Relaxed structures: Cd3Zn5Te8

One point defect at a time was put into Cd3Zn5Te8: Cd-on-Zn antisite (site 1 of 4); Zn-on-Te antisite (site 2 of 6); Te vacancy (site 5 of 6). The perfect cell has 32 atoms. Its lattice was held, and the atoms relaxed.

Cd3Zn5Te8 (Pmm2), relaxed in r2SCAN:
{"group": "Pmm2", "cell": {"a": 4.427, "b": 8.869, "c": 12.62}, "sites": [["Cd", "1d", 0.5, 0.5, 0.9914], ["Cd", "2g", 0, 0.247, 0.2547], ["Te", "1a", 0, 0, 0.3942], ["Te", "1a", 0, 0, 0.8695], ["Te", "1b", 0, 0.5, 0.3909], ["Te", "1b", 0, 0.5, 0.8554], ["Te", "2h", 0.5, 0.2385, 0.1169], ["Te", "2h", 0.5, 0.2484, 0.6274], ["Zn", "1c", 0.5, 0, 0.5099], ["Zn", "1c", 0.5, 0, 0.9899], ["Zn", "1d", 0.5, 0.5, 0.5097], ["Zn", "2g", 0, 0.2453, 0.7454]]}

Cd3Zn5Te8 (Pmm2), relaxed in PBEsol:
{"group": "Pmm2", "cell": {"a": 4.39, "b": 8.794, "c": 12.494}, "sites": [["Cd", "1d", 0.5, 0.5, 0.9917], ["Cd", "2g", 0, 0.2471, 0.2546], ["Te", "1a", 0, 0, 0.3938], ["Te", "1a", 0, 0, 0.8698], ["Te", "1b", 0, 0.5, 0.3906], ["Te", "1b", 0, 0.5, 0.8557], ["Te", "2h", 0.5, 0.2387, 0.1171], ["Te", "2h", 0.5, 0.2485, 0.6274], ["Zn", "1c", 0.5, 0, 0.5096], ["Zn", "1c", 0.5, 0, 0.9901], ["Zn", "1d", 0.5, 0.5, 0.5094], ["Zn", "2g", 0, 0.2451, 0.7455]]}

Cd3Zn5Te8 (Pmm2), relaxed in r2SCAN+rVV10:
{"group": "Pmm2", "cell": {"a": 4.401, "b": 8.819, "c": 12.552}, "sites": [["Cd", "1d", 0.5, 0.5, 0.9915], ["Cd", "2g", 0, 0.2471, 0.2548], ["Te", "1a", 0, 0, 0.3942], ["Te", "1a", 0, 0, 0.8695], ["Te", "1b", 0, 0.5, 0.3911], ["Te", "1b", 0, 0.5, 0.8553], ["Te", "2h", 0.5, 0.2383, 0.1168], ["Te", "2h", 0.5, 0.2484, 0.6275], ["Zn", "1c", 0.5, 0, 0.5098], ["Zn", "1c", 0.5, 0, 0.9897], ["Zn", "1d", 0.5, 0.5, 0.5099], ["Zn", "2g", 0, 0.2451, 0.7454]]}

A neutral Cd-on-Zn antisite (site 1 of 4) in Cd3Zn5Te8 (Pmm2), 32-atom cell, relaxed in r2SCAN:
32
Lattice="8.8531 0 0 0 -8.8686 0 -4.4266 0 -12.6203" pbc="T T T"
Zn -2.182 -8.849 -12.523
Zn 2.182 -8.849 -12.523
Cd -2.175 -4.443 -12.538
Cd 2.175 -4.443 -12.538
Te 4.427 -8.766 -11.078
Te 0 -0.001 -10.969
Te 4.427 -4.538 -10.892
Te 0 -4.429 -10.783
Zn 0 -6.694 -9.404
Zn 4.427 -6.701 -9.408
Zn 0 -2.171 -9.401
Cd 4.427 -2.164 -9.419
Te -2.213 -6.671 -7.916
Te 2.213 -6.671 -7.916
Te -2.117 -2.209 -7.83
Te 2.117 -2.209 -7.83
Zn -2.188 -8.852 -6.406
Zn 2.188 -8.852 -6.406
Zn -2.189 -4.461 -6.405
Zn 2.189 -4.461 -6.405
Te 4.427 -4.421 -4.952
Te 4.427 -0.018 -4.994
Te 0 -8.843 -4.924
Te 0 -4.459 -4.886
Cd 4.427 -6.679 -3.282
Cd 0 -6.675 -3.152
Cd 0 -2.191 -3.209
Cd 4.427 -2.19 -3.215
Te 2.258 -6.75 -1.503
Te 6.595 -6.75 -1.503
Te 2.218 -2.112 -1.476
Te 6.635 -2.112 -1.476

A neutral Cd-on-Zn antisite (site 1 of 4) in Cd3Zn5Te8 (Pmm2), 32-atom cell, relaxed in PBEsol:
32
Lattice="8.7803 0 0 0 -8.7938 0 -4.3902 0 -12.4944" pbc="T T T"
Zn -2.164 -8.776 -12.4
Zn 2.164 -8.776 -12.4
Cd -2.157 -4.406 -12.416
Cd 2.157 -4.406 -12.416
Te 4.39 -8.694 -10.969
Te 0 -0.001 -10.862
Te 4.39 -4.498 -10.787
Te 0 -4.392 -10.678
Zn 0 -6.639 -9.312
Zn 4.39 -6.645 -9.314
Zn 0 -2.151 -9.31
Cd 4.39 -2.146 -9.326
Te -2.195 -6.613 -7.837
Te 2.195 -6.613 -7.837
Te -2.101 -2.192 -7.752
Te 2.101 -2.192 -7.752
Zn -2.171 -8.777 -6.34
Zn 2.171 -8.777 -6.34
Zn -2.172 -4.423 -6.338
Zn 2.172 -4.423 -6.338
Te 0 -8.767 -4.871
Te 4.39 -4.382 -4.898
Te 4.39 -0.019 -4.939
Te 0 -4.421 -4.834
Cd 4.39 -6.621 -3.25
Cd 0 -2.174 -3.177
Cd 4.39 -2.173 -3.18
Cd 0 -6.618 -3.118
Te 2.241 -6.691 -1.49
Te 6.54 -6.691 -1.49
Te 2.199 -2.097 -1.464
Te 6.582 -2.097 -1.464

A neutral Cd-on-Zn antisite (site 1 of 4) in Cd3Zn5Te8 (Pmm2), 32-atom cell, relaxed in r2SCAN+rVV10:
32
Lattice="8.8015 0 0 0 -8.8186 0 -4.4008 0 -12.5516" pbc="T T T"
Zn -2.168 -8.799 -12.452
Zn 2.168 -8.799 -12.452
Cd -2.161 -4.417 -12.472
Cd 2.161 -4.417 -12.472
Te 4.401 -8.714 -11.02
Te 0 -0.001 -10.909
Te 4.401 -4.513 -10.832
Te 0 -4.404 -10.72
Zn 0 -6.659 -9.353
Zn 4.401 -6.665 -9.354
Zn 0 -2.157 -9.352
Cd 4.401 -2.15 -9.369
Te -2.2 -6.634 -7.873
Te 2.2 -6.634 -7.873
Te -2.103 -2.197 -7.787
Te 2.103 -2.197 -7.787
Zn -2.174 -8.802 -6.37
Zn 2.174 -8.802 -6.37
Zn -2.175 -4.437 -6.372
Zn 2.175 -4.437 -6.372
Te 4.401 -0.02 -4.969
Te 0 -8.79 -4.895
Te 0 -4.436 -4.859
Te 4.401 -4.394 -4.929
Cd 4.401 -6.64 -3.271
Cd 0 -2.18 -3.193
Cd 4.401 -2.18 -3.197
Cd 0 -6.636 -3.128
Te 2.25 -6.712 -1.495
Te 6.552 -6.712 -1.495
Te 2.204 -2.099 -1.467
Te 6.597 -2.099 -1.467

A neutral Zn-on-Te antisite (site 2 of 6) in Cd3Zn5Te8 (Pmm2), 32-atom cell, spin-polarized, relaxed in r2SCAN:
32
Lattice="8.8531 0 0 0 -8.8686 0 -4.4266 0 -12.6203" pbc="T T T"
Cd -2.174 -4.434 -12.522
Cd 2.174 -4.434 -12.522
Zn -2.215 0 -12.513
Zn 2.215 0 -12.513
Te 0 0 -10.974
Te 4.427 0 -10.989
Te 4.427 -4.434 -10.818
Te 0 -4.434 -10.75
Zn 0 -6.722 -9.38
Zn 4.427 -6.691 -9.408
Zn 4.427 -2.177 -9.408
Zn 0 -2.147 -9.38
Te -2.227 -6.698 -7.881
Te 2.227 -6.698 -7.881
Te -2.227 -2.17 -7.881
Te 2.227 -2.17 -7.881
Zn -2.204 -4.434 -6.454
Zn 2.204 -4.434 -6.454
Zn -2.194 0 -6.287
Zn 2.194 0 -6.287
Zn 4.427 0 -5.109
Te 4.427 -4.434 -4.96
Te 0 -4.434 -4.932
Te 0 0 -4.873
Cd 4.427 -6.78 -3.386
Cd 4.427 -2.089 -3.386
Cd 0 -6.635 -3.154
Cd 0 -2.234 -3.154
Te 2.27 -6.759 -1.507
Te 6.583 -6.759 -1.507
Te 2.27 -2.11 -1.507
Te 6.583 -2.11 -1.507

A neutral Zn-on-Te antisite (site 2 of 6) in Cd3Zn5Te8 (Pmm2), 32-atom cell, spin-polarized, relaxed in PBEsol:
32
Lattice="8.7803 0 0 0 -8.7938 0 -4.3902 0 -12.4944" pbc="T T T"
Cd -2.152 -4.397 -12.4
Cd 2.152 -4.397 -12.4
Zn -2.197 0 -12.39
Zn 2.197 0 -12.39
Te 0 0 -10.87
Te 4.39 0 -10.882
Te 4.39 -4.397 -10.718
Te 0 -4.397 -10.642
Zn 0 -6.669 -9.285
Zn 4.39 -6.634 -9.317
Zn 4.39 -2.159 -9.317
Zn 0 -2.125 -9.285
Te -2.21 -6.644 -7.801
Te 2.21 -6.644 -7.801
Te -2.21 -2.15 -7.801
Te 2.21 -2.15 -7.801
Zn -2.185 -4.397 -6.389
Zn 2.185 -4.397 -6.389
Zn -2.178 0 -6.22
Zn 2.178 0 -6.22
Zn 4.39 0 -5.05
Te 0 -4.397 -4.88
Te 4.39 -4.397 -4.912
Te 0 0 -4.813
Cd 4.39 -6.721 -3.351
Cd 4.39 -2.073 -3.351
Cd 0 -6.576 -3.119
Cd 0 -2.218 -3.119
Te 2.254 -6.7 -1.496
Te 6.526 -6.7 -1.496
Te 2.254 -2.094 -1.496
Te 6.526 -2.094 -1.496

A neutral Zn-on-Te antisite (site 2 of 6) in Cd3Zn5Te8 (Pmm2), 32-atom cell, spin-polarized, relaxed in r2SCAN+rVV10:
32
Lattice="8.8015 0 0 0 -8.8186 0 -4.4008 0 -12.5516" pbc="T T T"
Cd -2.155 -4.409 -12.455
Cd 2.155 -4.409 -12.455
Zn -2.202 0 -12.445
Zn 2.202 0 -12.445
Te 0 0 -10.915
Te 4.401 0 -10.932
Te 4.401 -4.409 -10.762
Te 0 -4.409 -10.68
Zn 4.401 -6.656 -9.359
Zn 4.401 -2.163 -9.359
Zn 0 -6.689 -9.324
Zn 0 -2.13 -9.324
Te -2.216 -6.663 -7.835
Te 2.216 -6.663 -7.835
Te -2.216 -2.155 -7.835
Te 2.216 -2.155 -7.835
Zn -2.194 -4.409 -6.419
Zn 2.194 -4.409 -6.419
Zn -2.178 0 -6.248
Zn 2.178 0 -6.248
Zn 4.401 0 -5.1
Te 0 -4.409 -4.908
Te 4.401 -4.409 -4.928
Te 0 0 -4.835
Cd 4.401 -6.759 -3.383
Cd 4.401 -2.059 -3.383
Cd 0 -6.59 -3.13
Cd 0 -2.229 -3.13
Te 2.265 -6.721 -1.501
Te 6.536 -6.721 -1.501
Te 2.265 -2.098 -1.501
Te 6.536 -2.098 -1.501

A neutral Te vacancy (site 5 of 6) in Cd3Zn5Te8 (Pmm2), 32-atom cell, relaxed in r2SCAN:
{"group": "Amm2", "cell": {"a": 8.869, "b": 8.853, "c": 25.241}, "sites": [["Cd", "4c", 0.2436, 0, 0.8735], ["Cd", "4c", 0.2515, 0, 0.3765], ["Cd", "4e", 0.5, 0.1617, 0.0194], ["Te", "2a", 0, 0, 0.0596], ["Te", "2a", 0, 0, 0.305], ["Te", "2a", 0, 0, 0.5628], ["Te", "2a", 0, 0, 0.8009], ["Te", "2b", 0.5, 0, 0.3048], ["Te", "2b", 0.5, 0, 0.5606], ["Te", "2b", 0.5, 0, 0.8037], ["Te", "8f", 0.2515, 0.2475, 0.6835], ["Te", "8f", 0.2523, 0.2461, 0.9442], ["Zn", "4c", 0.2072, 0, 0.133], ["Zn", "4c", 0.257, 0, 0.6193], ["Zn", "4d", 0, 0.2418, 0.4986], ["Zn", "4d", 0, 0.2473, 0.2443], ["Zn", "4e", 0.5, 0.2479, 0.2455]]}

A neutral Te vacancy (site 5 of 6) in Cd3Zn5Te8 (Pmm2), 32-atom cell, relaxed in PBEsol:
{"group": "Amm2", "cell": {"a": 8.794, "b": 8.78, "c": 24.989}, "sites": [["Cd", "4c", 0.2439, 0, 0.1265], ["Cd", "4c", 0.2526, 0, 0.6231], ["Cd", "4e", 0.5, 0.1627, 0.9798], ["Te", "2a", 0, 0, 0.199], ["Te", "2a", 0, 0, 0.4372], ["Te", "2a", 0, 0, 0.6941], ["Te", "2a", 0, 0, 0.9412], ["Te", "2b", 0.5, 0, 0.1961], ["Te", "2b", 0.5, 0, 0.4405], ["Te", "2b", 0.5, 0, 0.695], ["Te", "8f", 0.2518, 0.2472, 0.3166], ["Te", "8f", 0.2543, 0.2457, 0.0554], ["Zn", "4c", 0.2115, 0, 0.8686], ["Zn", "4c", 0.2572, 0, 0.3807], ["Zn", "4d", 0, 0.2423, 0.5014], ["Zn", "4d", 0, 0.2464, 0.7558], ["Zn", "4e", 0.5, 0.2481, 0.7545]]}

A neutral Te vacancy (site 5 of 6) in Cd3Zn5Te8 (Pmm2), 32-atom cell, relaxed in r2SCAN+rVV10:
{"group": "Amm2", "cell": {"a": 8.819, "b": 8.802, "c": 25.103}, "sites": [["Cd", "4c", 0.2436, 0, 0.1265], ["Cd", "4c", 0.2529, 0, 0.6231], ["Cd", "4e", 0.5, 0.1626, 0.9784], ["Te", "2a", 0, 0, 0.1994], ["Te", "2a", 0, 0, 0.4372], ["Te", "2a", 0, 0, 0.6944], ["Te", "2a", 0, 0, 0.941], ["Te", "2b", 0.5, 0, 0.1964], ["Te", "2b", 0.5, 0, 0.4397], ["Te", "2b", 0.5, 0, 0.6954], ["Te", "8f", 0.2519, 0.248, 0.3169], ["Te", "8f", 0.2544, 0.2457, 0.0552], ["Zn", "4c", 0.2123, 0, 0.869], ["Zn", "4c", 0.2566, 0, 0.3805], ["Zn", "4d", 0, 0.2421, 0.5016], ["Zn", "4d", 0, 0.2461, 0.756], ["Zn", "4e", 0.5, 0.2482, 0.7547]]}
